Crystal record: Ag6TeSe5 (P3m1)

Ag6TeSe5 was derived from Cu6TeSe5 (P3m1; itself made from CuSe by substitution) by replacing Cu by Ag.

Method
Structure relaxed by PBE in the program GPAW. Relaxed separately: the machine-learned potential PET-OMAD-S.

Computing times, on virtual CPUs of a shared server
Method | k-points | One run
PBE (GPAW) | 8×8×2 | 2.1 min on 6 CPUs
PET-OMAD-S | n/a | under 1 s on 1 CPU
One run is the wall time to compute the 12-atom cell from scratch, at fixed geometry with those k-points, plus any analysis of its bands, orbitals and charges, which differs between methods.

A machine-learned potential finds that this structure, once disturbed, distorts and gains at least 11 meV per atom. The density of states is a broadened average over interpolated bands, and can be 20% or more from the value at the Fermi level itself.

Structure
The crystal is trigonal (P3m1). Its primitive cell in POSCAR format:
Ag6TeSe5
1.0
-2.216 3.8383 0
-2.216 -3.8383 0
0 0 18.9851
Ag Se Te
6 5 1
Direct
0.6667 0.3333 0.2519
0.3333 0.6667 0.744
0.6667 0.3333 0.6161
0.3333 0.6667 0.1034
0.3333 0.6667 0.3882
0.6667 0.3333 0.9006
0.6667 0.3333 0.7566
0.3333 0.6667 0.2455
0 0 0.0634
0 0 0.429
0 0 0.9378
0 0 0.5635

Properties
Property | Method and value
Formation energy (eV/atom) | PBE gives −0.046, PET-OMAD-S gives 0.023
Volume per atom (Å³) | PBE gives 26.91, PET-OMAD-S gives 24.89
Density of states within 0.4 eV of E_F (states/eV per atom) | PBE gives 0.36

It has no band gap in PBE, and the states at the Fermi level are mainly Ag d and Se p.

Stability
At 0 K, PET-OMAD-S finds it unstable, with imaginary vibration at the zone centre (down to 32i cm⁻¹).